Relaxed structures from a DFT study of interstitial N in BP (F-43m)

They can include metastable forms and reference structures, such as a clean host or a free molecule. Learned potentials proposed many of the starting structures, and made any amorphous part.

A periodic cell (B64NP64, charge -1), relaxed in r2SCAN:
129
Lattice="-9.0723 0 9.0723 0 9.0723 9.0723 -9.0723 9.0723 0" pbc="T T T"
B -4.519 2.27 2.275
B -6.789 4.546 2.272
B -2.263 4.535 2.273
B -9.063 6.805 2.26
B -6.803 9.07 2.267
B -9.081 11.332 2.274
P -3.383 3.4 3.421
P -5.662 5.681 3.409
P -7.942 7.951 3.402
P -10.215 10.195 3.41
B -6.798 2.266 4.532
B -4.53 4.535 4.54
B -6.808 6.811 4.537
B -2.266 6.803 4.537
B -9.105 9.053 4.541
B -4.539 9.072 4.537
B -6.815 11.322 4.545
B -9.076 13.595 4.547
B -11.344 11.309 4.564
P -10.278 7.817 5.543
P -12.577 10.168 5.596
P -5.671 3.406 5.672
P -7.951 5.684 5.669
P -3.398 5.671 5.674
P -5.68 7.95 5.675
P -7.974 10.217 5.7
P -10.19 12.46 5.71
B -11.517 8.871 6.551
B -4.543 2.25 6.79
B -6.814 4.54 6.795
B -9.114 6.813 6.781
B -4.541 6.805 6.799
B -6.819 9.084 6.807
B -11.333 13.606 6.807
N -10.34 9.581 6.872
B -8.936 11.488 6.881
P -7.942 3.405 7.934
P -10.214 5.677 7.928
P -5.678 5.673 7.931
P -12.502 7.914 7.918
P -3.403 7.939 7.932
P -7.98 7.974 7.933
P -14.743 10.203 7.932
P -5.67 10.214 7.936
P -12.46 12.456 7.925
P -10.197 14.747 7.936
P -7.832 12.576 7.955
P -9.947 10.415 8.129
B -6.828 6.813 9.048
B -11.338 2.268 9.071
B -6.808 2.262 9.066
B -9.08 4.537 9.065
B -4.537 4.52 9.051
B -13.586 4.552 9.07
B -15.858 6.814 9.065
B -11.331 6.821 9.063
B -2.265 6.802 9.064
B -13.599 9.07 9.059
B -4.536 9.073 9.065
B -11.315 11.364 9.1
B -6.765 11.367 9.089
B -9.04 13.635 9.076
B -9.001 9.12 9.183
P -10.204 3.403 10.207
P -12.454 5.687 10.207
P -7.946 5.675 10.196
P -5.679 7.937 10.185
P -14.732 7.951 10.204
P -10.196 7.965 10.209
P -17.013 10.208 10.207
P -12.457 10.207 10.193
P -3.4 10.207 10.202
P -14.744 12.47 10.197
P -10.181 12.488 10.206
P -5.638 12.494 10.217
P -12.474 14.73 10.183
P -7.919 14.763 10.207
P -10.205 17.01 10.202
P -7.876 10.229 10.256
B -6.814 4.528 11.33
B -13.6 6.81 11.341
B -9.076 6.805 11.338
B -4.548 6.788 11.309
B -11.336 9.077 11.343
B -6.782 9.075 11.347
B -2.271 9.065 11.334
B -13.605 11.329 11.327
B -11.329 13.587 11.309
B -9.052 11.35 11.352
P -10.202 14.698 12.416
P -12.489 16.985 12.438
P -10.201 5.67 12.48
P -12.47 7.946 12.477
P -7.934 7.941 12.468
P -14.744 10.21 12.473
P -10.198 10.213 12.473
P -5.677 10.203 12.453
P -17.014 12.467 12.478
P -12.47 12.467 12.456
P -7.926 12.485 12.478
P -14.749 14.734 12.459
B -4.589 9.054 13.543
B -11.35 15.772 13.501
B -6.808 6.796 13.598
B -9.068 9.071 13.605
B -11.338 11.339 13.603
B -13.612 13.59 13.591
B -9.069 13.607 13.599
P -10.203 7.94 14.74
P -12.474 10.209 14.739
P -7.935 10.209 14.738
P -14.741 12.471 14.733
P -10.204 12.478 14.735
P -17.004 14.743 14.738
P -12.476 14.722 14.71
P -14.75 17.005 14.723
B -11.338 9.072 15.874
B -6.803 9.067 15.868
B -13.605 11.342 15.874
B -9.072 11.339 15.871
B -11.342 13.606 15.867
B -15.816 13.657 15.873
B -18.137 15.877 15.873
B -13.607 15.866 15.855
P -10.204 10.209 17.008
P -12.47 12.478 17.006
P -14.711 14.767 16.997
P -17.006 17.014 17.007
B -9.071 9.071 18.142

A periodic cell (B27NP27, charge -1), relaxed in r2SCAN:
55
Lattice="-6.8043 0 6.8043 0 6.8043 6.8043 -6.8043 6.8043 0" pbc="T T T"
P -5.968 7.641 1.804
B -4.522 2.282 2.261
B -2.266 4.539 2.273
B -6.783 4.581 2.263
B -9.027 6.825 2.261
B -4.458 6.77 2.479
B -6.839 9.15 2.477
P -3.398 3.407 3.413
P -5.644 5.643 3.478
P -7.965 7.963 3.478
B -9.064 4.546 4.528
B -4.531 4.531 4.572
B -6.804 6.804 4.591
B -2.263 6.803 4.561
B -9.077 9.076 4.571
B -4.518 9.092 4.586
B -6.808 11.347 4.562
P -5.684 3.42 5.615
P -10.19 7.926 5.613
P -7.948 5.662 5.696
P -3.394 5.659 5.692
P -5.664 7.945 5.698
P -7.949 10.217 5.692
B -6.668 0.135 6.563
B -4.651 2.154 6.641
B -9.038 2.264 6.813
B -6.792 4.513 6.819
B -11.345 4.572 6.813
B -9.098 6.817 6.819
B -4.523 6.805 6.825
B -6.805 9.087 6.826
B -9.098 11.318 6.842
N -12.459 7.948 7.047
P -5.666 5.661 7.938
P -7.95 7.944 7.938
P -3.379 7.943 7.936
P -10.293 10.122 7.9
P -5.665 10.23 7.936
P -7.851 12.56 7.89
P -7.9 3.373 7.972
P -10.237 5.711 7.974
B -6.808 6.803 9.07
B -9.095 9.072 9.072
B -11.343 11.32 9.072
P -7.946 10.241 10.147
P -10.173 12.468 10.146
P -7.939 5.672 10.213
P -5.663 7.945 10.176
P -10.167 7.953 10.269
P -12.462 10.248 10.268
B -4.497 6.785 11.275
B -6.823 9.113 11.275
P -7.952 7.97 12.393
P -12.444 12.459 12.394
P -10.181 10.232 12.497

A periodic cell (B27NP27, atomic moments summing to 0.6 μB), relaxed in r2SCAN:
55
Lattice="-6.8043 0 6.8043 0 6.8043 6.8043 -6.8043 6.8043 0" pbc="T T T"
B -4.541 2.332 2.248
B -2.321 0.038 2.316
B -0.033 2.306 2.28
B -6.841 4.537 2.325
B -4.564 6.836 2.28
P -3.416 3.456 3.402
P -5.708 5.711 3.405
P -7.96 7.971 3.409
B -4.482 0.068 4.471
B -2.276 2.325 4.548
B -6.801 2.355 4.49
B -9.099 4.569 4.547
B -4.552 4.59 4.546
B -6.829 6.844 4.552
B -4.568 9.107 4.554
P -5.689 3.453 5.66
P -7.964 5.708 5.672
P -3.418 5.695 5.703
P -10.21 7.985 5.658
P -5.701 7.98 5.685
P -7.978 10.269 5.704
B -6.588 0.25 6.587
B -9.069 2.308 6.804
B -4.583 2.282 6.798
B -11.362 4.609 6.797
B -6.825 4.577 6.81
B -9.094 6.846 6.812
B -4.561 6.84 6.817
B -6.837 9.123 6.818
B -2.437 4.44 6.878
N -7.51 12.843 6.86
P -7.956 3.447 7.94
P -10.227 5.715 7.941
P -5.697 5.708 7.943
P -7.963 7.978 7.941
P -3.41 7.971 7.926
P -5.703 10.272 7.926
P -12.472 8.008 7.951
P -10.326 10.153 7.959
P -8.217 12.276 8.149
B -9.086 4.586 9.083
B -4.588 4.557 9.092
B -6.824 6.849 9.08
B -9.117 9.082 9.091
P -7.952 5.718 10.218
P -10.235 7.954 10.231
P -5.668 7.999 10.17
P -12.524 10.245 10.228
P -7.973 10.226 10.211
P -10.234 12.503 10.2
B -6.82 4.607 11.37
B -9.073 6.841 11.372
P -7.927 8.072 12.384
P -12.375 12.565 12.36
P -10.234 10.243 12.48

A periodic cell (B27NP27, atomic moments summing to 0.7 μB), relaxed in r2SCAN:
55
Lattice="-6.8043 0 6.8043 0 6.8043 6.8043 -6.8043 6.8043 0" pbc="T T T"
B -6.788 6.785 0.005
B -2.263 0.018 2.249
B -6.83 4.533 2.312
B -2.285 4.51 2.273
B -4.546 6.792 2.275
B -6.801 9.071 2.275
P -3.429 3.386 3.408
P -5.668 5.657 3.408
P -7.933 7.938 3.401
B -8.973 4.552 4.453
B -11.321 6.802 4.521
B -6.783 6.817 4.55
B -9.074 9.067 4.544
B -4.544 4.525 4.553
B -2.278 6.788 4.552
B -6.794 11.314 4.566
P -5.676 3.385 5.673
P -7.913 5.668 5.65
P -3.416 5.666 5.681
P -10.204 7.927 5.666
P -5.679 7.965 5.702
P -7.948 10.182 5.701
B -11.094 4.692 6.584
B -9.07 2.292 6.789
B -6.803 4.53 6.809
B -9.088 6.767 6.799
B -4.55 6.809 6.82
B -11.341 9.058 6.81
B -9.084 11.331 6.817
B -6.947 8.946 6.869
N -5.008 10.356 6.98
P -7.938 3.398 7.934
P -10.184 5.688 7.939
P -5.674 5.66 7.942
P -12.476 7.929 7.939
P -3.421 7.961 7.926
P -10.211 10.19 7.942
P -7.934 12.458 7.932
P -8.025 7.843 7.956
P -5.939 9.957 8.18
B -6.83 6.757 9.095
B -9.096 9.041 9.088
B -11.337 11.334 9.078
B -4.561 8.991 9.166
P -7.955 5.628 10.228
P -10.23 7.925 10.222
P -5.685 7.876 10.238
P -12.468 10.203 10.21
P -7.93 10.179 10.191
P -10.181 12.477 10.175
B -6.806 9.047 11.353
B -11.325 9.098 11.356
P -10.064 10.254 12.335
P -12.456 12.514 12.417
P -7.945 7.923 12.481

A periodic cell (B27NP27, charge +1), relaxed in HSE06:
55
Lattice="-6.8043 0 6.8043 0 6.8043 6.8043 -6.8043 6.8043 0" pbc="T T T"
N -6.809 6.807 0.812
B -4.521 2.284 2.244
B -2.281 4.52 2.245
B -6.781 4.509 2.335
B -9.1 6.829 2.336
B -4.507 6.777 2.336
B -6.826 9.099 2.337
P -3.401 3.402 3.401
P -5.654 5.653 3.462
P -7.954 7.954 3.462
B -4.516 4.513 4.579
B -6.803 6.804 4.57
B -9.091 9.094 4.579
P -5.688 3.378 5.668
P -7.945 5.663 5.674
P -3.381 5.686 5.668
P -10.226 7.921 5.667
P -5.662 7.945 5.674
P -7.919 10.23 5.669
B -6.807 4.524 6.804
B -9.083 6.801 6.805
B -4.524 6.807 6.804
B -11.403 9.007 6.816
B -6.8 9.084 6.804
B -9.01 11.404 6.817
P -7.929 3.382 7.924
P -10.223 5.676 7.925
P -5.665 5.665 7.912
P -7.942 7.943 7.913
P -3.384 7.931 7.925
P -10.207 10.205 7.925
P -5.677 10.226 7.924
P -12.484 7.922 8.171
P -7.93 12.489 8.17
B -6.803 6.804 9.037
B -4.535 4.534 9.058
B -9.073 9.073 9.058
P -7.944 5.663 10.145
P -5.662 7.946 10.144
P -10.207 7.949 10.187
P -12.463 10.206 10.189
P -7.949 10.207 10.188
P -10.205 12.463 10.188
B -6.815 4.51 11.264
B -9.103 6.789 11.26
B -4.503 6.82 11.259
B -11.338 9.074 11.343
B -6.792 9.1 11.262
B -9.073 11.338 11.342
P -8.019 8.011 12.27
P -12.392 12.404 12.272
P -10.205 10.206 12.469
B -6.802 6.808 13.019
B -9.052 9.052 13.592
B -11.358 11.361 13.593

A periodic cell (B27NP27, net moment 1 μB), relaxed in HSE06:
55
Lattice="-6.8043 0 6.8043 0 6.8043 6.8043 -6.8043 6.8043 0" pbc="T T T"
N -6.502 7.117 1.029
B -4.524 2.28 2.259
P -3.393 3.41 3.388
P -5.662 5.715 3.356
P -7.894 7.946 3.356
B -4.529 0.017 4.542
B -6.788 2.275 4.541
B -9.05 4.558 4.545
B -4.548 4.558 4.506
B -6.78 6.829 4.522
B -9.05 9.059 4.506
B -2.258 6.801 4.551
B -6.808 11.351 4.553
P -5.659 3.421 5.66
P -7.911 5.696 5.656
P -3.419 5.664 5.657
P -10.186 7.949 5.66
P -5.654 7.955 5.664
P -7.945 10.19 5.658
B -0.224 6.588 6.646
B -9.037 2.276 6.82
B -4.492 2.31 6.787
B -2.356 4.449 6.781
B -11.333 4.572 6.82
B -6.784 4.559 6.803
B -9.049 6.823 6.802
B -4.526 6.817 6.805
B -6.791 9.082 6.804
P -7.897 3.426 7.941
P -10.181 5.711 7.942
P -5.656 5.688 7.936
P -3.387 7.948 7.926
P -7.92 7.952 7.935
P -5.661 10.222 7.926
P -8.071 12.342 7.882
P -10.211 10.201 7.96
P -12.2 8.206 8.171
B -2.253 6.801 9.043
B -6.808 11.356 9.041
B -9.058 4.549 9.075
B -4.522 4.57 9.093
B -6.788 6.821 9.079
B -9.037 9.087 9.093
B -11.207 6.858 9.167
B -13.554 9.204 9.164
P -7.924 5.684 10.203
P -5.654 7.955 10.201
P -7.912 10.232 10.204
P -10.182 12.501 10.205
P -10.127 7.969 10.268
P -12.443 10.284 10.267
B -11.308 9.104 11.376
P -7.959 7.944 12.43
P -12.468 12.457 12.434
P -10.176 10.237 12.497

A periodic cell (B27NP27, charge -1), relaxed in HSE06:
55
Lattice="-6.8043 0 6.8043 0 6.8043 6.8043 -6.8043 6.8043 0" pbc="T T T"
N -6.578 7.07 1.066
B -4.517 2.285 2.25
P -3.389 3.414 3.389
P -5.656 5.72 3.353
P -7.888 7.954 3.353
B -4.525 0.013 4.532
B -6.793 2.276 4.531
B -9.048 4.559 4.539
B -4.548 4.559 4.514
B -6.778 6.831 4.521
B -9.048 9.061 4.515
P -5.66 3.411 5.663
P -7.91 5.697 5.653
P -3.408 5.662 5.662
P -10.195 7.95 5.664
P -5.65 7.959 5.662
P -7.945 10.203 5.663
B -0.206 6.596 6.634
B -9.022 2.271 6.812
B -11.332 4.582 6.811
B -6.783 4.559 6.802
B -9.049 6.824 6.801
B -4.522 6.818 6.803
B -11.335 9.077 6.815
B -6.79 9.088 6.803
B -9.16 11.254 6.809
P -7.883 3.418 7.945
P -10.188 5.721 7.944
P -5.651 5.686 7.936
P -3.374 7.947 7.921
P -7.922 7.958 7.935
P -5.659 10.232 7.921
P -8.037 12.375 7.88
P -10.232 10.182 7.958
P -12.274 8.141 8.189
B -2.243 6.803 9.04
B -6.806 11.364 9.037
B -9.055 4.55 9.065
B -6.788 6.82 9.075
B -9.042 9.09 9.096
B -11.323 11.371 9.098
B -11.207 6.876 9.166
B -13.531 9.212 9.172
P -7.924 5.683 10.202
P -5.65 7.958 10.193
P -7.906 10.235 10.196
P -10.177 12.506 10.198
P -10.129 7.967 10.267
P -12.444 10.289 10.274
B -9.063 6.809 11.347
B -11.302 9.11 11.377
B -13.601 11.356 11.354
P -7.953 7.934 12.416
P -12.468 12.466 12.422
P -10.168 10.239 12.501

A periodic cell (B27NP27, charge -3), relaxed in HSE06:
55
Lattice="-6.8043 0 6.8043 0 6.8043 6.8043 -6.8043 6.8043 0" pbc="T T T"
B -4.522 4.517 0.019
B -2.296 0.007 2.298
B -0.021 2.293 2.296
B -2.265 4.535 2.269
P -3.396 3.395 3.399
P -5.673 5.671 3.397
P -7.943 7.937 3.398
B -4.535 4.533 4.538
B -11.316 6.805 4.532
B -9.069 9.065 4.548
B -6.804 11.314 4.535
B -8.883 4.588 4.598
B -6.807 6.806 4.55
B -4.587 8.886 4.59
P -5.67 3.397 5.67
P -7.877 5.688 5.686
P -3.398 5.668 5.668
P -10.204 7.924 5.661
P -5.689 7.88 5.681
P -7.926 10.202 5.66
B -6.802 4.543 6.815
B -9.057 6.806 6.819
B -4.543 6.803 6.814
B -11.332 9.058 6.806
B -6.808 9.056 6.818
B -9.058 11.33 6.804
B -6.798 13.599 6.805
P -7.946 3.396 7.922
P -10.207 5.661 7.928
P -5.676 5.673 7.895
P -3.395 7.941 7.922
P -10.222 10.222 7.918
P -5.662 10.203 7.928
P -7.949 12.487 7.949
P -12.492 7.948 7.95
P -7.957 7.956 7.968
B -4.567 4.561 8.901
B -11.332 6.798 9.071
B -6.797 6.796 9.071
B -9.105 9.104 9.113
B -4.534 9.066 9.073
B -6.798 11.33 9.07
P -7.925 5.653 10.205
P -10.232 7.923 10.226
P -5.654 7.925 10.205
P -12.367 10.233 10.234
P -7.925 10.232 10.226
P -10.235 12.366 10.24
N -10.945 10.952 10.955
B -9.063 6.798 11.335
B -6.799 9.063 11.334
P -10.254 10.256 12.358
P -7.953 7.953 12.48
P -12.469 12.468 12.48
B -9.11 9.112 13.59

A periodic cell (B27NP27, charge +1), relaxed in DD-RSH-CAM:
55
Lattice="-6.8043 0 6.8043 0 6.8043 6.8043 -6.8043 6.8043 0" pbc="T T T"
N -6.809 6.807 0.813
B -4.52 2.284 2.245
B -2.281 4.52 2.245
B -6.78 4.51 2.335
B -9.1 6.83 2.336
B -4.508 6.776 2.336
B -6.828 9.099 2.336
P -3.401 3.402 3.401
P -5.654 5.653 3.463
P -7.954 7.954 3.463
B -4.515 4.513 4.58
B -6.803 6.804 4.571
B -9.091 9.095 4.581
P -5.689 3.378 5.669
P -7.945 5.662 5.673
P -3.381 5.686 5.668
P -10.227 7.921 5.668
P -5.662 7.945 5.674
P -7.919 10.231 5.669
B -6.807 4.524 6.805
B -9.083 6.801 6.805
B -4.524 6.807 6.805
B -11.405 9.004 6.817
B -6.8 9.084 6.805
B -9.008 11.406 6.818
P -7.93 3.382 7.924
P -10.223 5.676 7.924
P -5.665 5.665 7.912
P -7.942 7.943 7.912
P -3.384 7.931 7.924
P -10.207 10.205 7.924
P -5.677 10.226 7.924
P -12.487 7.919 8.172
P -7.926 12.492 8.171
B -6.803 6.804 9.037
B -4.535 4.534 9.057
B -9.073 9.073 9.057
P -7.944 5.663 10.144
P -5.663 7.945 10.143
P -10.208 7.949 10.186
P -12.462 10.205 10.188
P -7.95 10.208 10.186
P -10.204 12.463 10.186
B -6.815 4.51 11.263
B -9.104 6.788 11.259
B -4.503 6.82 11.259
B -11.338 9.074 11.342
B -6.791 9.1 11.261
B -9.073 11.339 11.342
P -8.019 8.011 12.269
P -12.392 12.404 12.272
P -10.205 10.206 12.468
B -6.802 6.808 13.022
B -9.052 9.051 13.592
B -11.359 11.361 13.593

A periodic cell (B27NP27, net moment 1 μB), relaxed in DD-RSH-CAM:
55
Lattice="-6.8043 0 6.8043 0 6.8043 6.8043 -6.8043 6.8043 0" pbc="T T T"
N -6.504 7.116 1.032
B -4.524 2.28 2.26
P -3.393 3.41 3.388
P -5.661 5.716 3.356
P -7.894 7.946 3.356
B -4.529 0.018 4.542
B -6.788 2.275 4.542
B -9.05 4.558 4.545
B -4.548 4.559 4.506
B -6.78 6.829 4.522
B -9.049 9.059 4.506
B -2.258 6.802 4.552
B -6.807 11.351 4.554
P -5.659 3.421 5.659
P -7.911 5.696 5.656
P -3.419 5.665 5.657
P -10.185 7.949 5.659
P -5.654 7.955 5.663
P -7.944 10.19 5.658
B -0.223 6.589 6.648
B -9.037 2.276 6.82
B -4.493 2.308 6.786
B -2.356 4.448 6.781
B -11.332 4.571 6.821
B -6.784 4.559 6.803
B -9.048 6.823 6.802
B -4.526 6.818 6.805
B -6.791 9.082 6.805
P -7.897 3.427 7.941
P -10.18 5.71 7.941
P -5.656 5.689 7.936
P -3.387 7.948 7.926
P -7.92 7.952 7.935
P -5.66 10.222 7.926
P -8.072 12.341 7.884
P -10.212 10.2 7.96
P -12.202 8.204 8.169
B -2.253 6.802 9.044
B -6.807 11.356 9.042
B -9.057 4.55 9.076
B -4.522 4.57 9.093
B -6.788 6.821 9.079
B -9.037 9.087 9.093
B -11.208 6.858 9.166
B -13.554 9.203 9.163
P -7.924 5.684 10.203
P -5.654 7.955 10.201
P -7.911 10.232 10.204
P -10.182 12.501 10.205
P -10.128 7.968 10.267
P -12.444 10.284 10.267
B -11.309 9.103 11.375
P -7.959 7.944 12.431
P -12.467 12.458 12.435
P -10.176 10.237 12.497

A periodic cell (B27NP27, charge -1), relaxed in DD-RSH-CAM:
55
Lattice="-6.8043 0 6.8043 0 6.8043 6.8043 -6.8043 6.8043 0" pbc="T T T"
N -6.58 7.068 1.068
B -4.516 2.285 2.251
P -3.388 3.414 3.389
P -5.655 5.72 3.354
P -7.888 7.954 3.353
B -4.525 0.013 4.532
B -6.793 2.276 4.531
B -9.048 4.559 4.539
B -4.547 4.56 4.514
B -6.778 6.831 4.522
B -9.047 9.061 4.515
P -5.66 3.411 5.662
P -7.91 5.697 5.653
P -3.407 5.663 5.662
P -10.195 7.95 5.663
P -5.65 7.958 5.662
P -7.945 10.204 5.663
B -0.204 6.599 6.636
B -9.022 2.271 6.812
B -11.332 4.582 6.811
B -6.783 4.558 6.802
B -9.049 6.824 6.801
B -4.522 6.818 6.804
B -11.336 9.076 6.815
B -6.79 9.088 6.804
B -9.159 11.254 6.81
P -7.883 3.418 7.945
P -10.188 5.721 7.943
P -5.651 5.686 7.936
P -3.374 7.947 7.921
P -7.922 7.958 7.935
P -5.659 10.232 7.921
P -8.037 12.375 7.883
P -10.233 10.181 7.958
P -12.276 8.139 8.185
B -2.243 6.804 9.041
B -6.805 11.364 9.038
B -9.055 4.55 9.065
B -6.788 6.82 9.075
B -9.042 9.09 9.096
B -11.323 11.371 9.099
B -11.209 6.876 9.165
B -13.531 9.211 9.171
P -7.924 5.683 10.201
P -5.649 7.958 10.192
P -7.906 10.235 10.195
P -10.177 12.506 10.197
P -10.129 7.966 10.266
P -12.445 10.288 10.273
B -9.063 6.809 11.347
B -11.303 9.109 11.377
B -13.6 11.357 11.355
P -7.953 7.935 12.416
P -12.468 12.467 12.422
P -10.169 10.239 12.5

A periodic cell (B27NP27, charge -3), relaxed in DD-RSH-CAM:
55
Lattice="-6.8043 0 6.8043 0 6.8043 6.8043 -6.8043 6.8043 0" pbc="T T T"
B -4.521 4.517 0.018
B -6.798 6.795 0.002
B -2.297 0.006 2.301
B -0.021 2.295 2.299
B -2.265 4.535 2.27
P -3.396 3.396 3.399
P -5.674 5.671 3.398
P -7.944 7.937 3.401
B -4.536 4.533 4.538
B -11.316 6.804 4.533
B -9.07 9.066 4.549
B -6.802 11.315 4.536
B -8.883 4.584 4.599
B -6.807 6.807 4.551
B -4.583 8.886 4.591
P -5.671 3.398 5.669
P -7.878 5.688 5.685
P -3.399 5.668 5.668
P -10.205 7.924 5.659
P -5.689 7.88 5.679
P -7.926 10.202 5.659
B -6.802 4.543 6.817
B -9.057 6.805 6.819
B -4.543 6.804 6.815
B -11.333 9.058 6.806
B -6.807 9.056 6.818
B -9.059 11.33 6.804
P -7.947 3.399 7.92
P -10.207 5.66 7.927
P -5.678 5.674 7.896
P -3.396 7.942 7.921
P -10.221 10.221 7.917
P -5.662 10.203 7.928
P -7.95 12.487 7.949
P -12.491 7.948 7.95
P -7.956 7.955 7.966
B -4.566 4.56 8.901
B -11.332 6.798 9.072
B -6.797 6.796 9.071
B -9.104 9.103 9.111
B -4.534 9.066 9.074
B -6.799 11.329 9.071
P -7.925 5.654 10.205
P -10.23 7.923 10.224
P -5.654 7.925 10.205
P -12.366 10.235 10.235
P -7.925 10.229 10.224
P -10.238 12.366 10.24
N -10.935 10.945 10.95
B -9.063 6.799 11.336
B -6.8 9.063 11.334
P -10.255 10.256 12.359
P -7.954 7.954 12.48
P -12.471 12.469 12.482
B -9.112 9.114 13.588

A periodic cell (B27NP27, atomic moments summing to 0.7 μB), relaxed in r2SCAN:
55
Lattice="-6.8043 0 6.8043 0 6.8043 6.8043 -6.8043 6.8043 0" pbc="T T T"
N -7.106 6.492 1.026
B -2.28 4.524 2.258
P -3.41 3.394 3.387
P -5.714 5.662 3.357
P -7.948 7.894 3.358
B -4.557 4.549 4.507
B -0.017 4.529 4.541
B -6.829 6.78 4.521
B -2.276 6.786 4.542
B -4.559 9.049 4.546
B -9.06 9.052 4.507
B -6.8 2.259 4.552
B -11.349 6.808 4.55
P -5.663 3.419 5.658
P -7.955 5.653 5.664
P -3.421 5.659 5.661
P -10.189 7.945 5.657
P -5.698 7.912 5.657
P -7.95 10.189 5.661
B -6.579 0.217 6.643
B -4.45 2.354 6.782
B -6.817 4.526 6.804
B -2.312 4.495 6.789
B -9.083 6.791 6.804
B -4.56 6.785 6.802
B -6.825 9.05 6.803
B -2.275 9.036 6.82
B -4.572 11.333 6.819
P -7.947 3.386 7.926
P -10.222 5.661 7.926
P -5.688 5.655 7.936
P -7.953 7.92 7.937
P -3.427 7.897 7.942
P -12.342 8.071 7.884
P -5.713 10.183 7.942
P -10.203 10.211 7.959
P -8.211 12.209 8.168
B -6.801 2.253 9.042
B -11.354 6.808 9.044
B -6.82 6.788 9.079
B -9.088 9.038 9.093
B -4.55 9.06 9.075
B -11.375 11.325 9.093
B -6.859 11.209 9.164
B -9.206 13.553 9.166
P -7.955 5.653 10.201
P -10.231 7.912 10.206
P -5.684 7.925 10.203
P -12.501 10.181 10.205
P -7.97 10.129 10.267
P -10.285 12.444 10.268
B -9.105 11.309 11.376
P -7.945 7.956 12.432
P -12.453 12.469 12.429
P -10.237 10.175 12.498
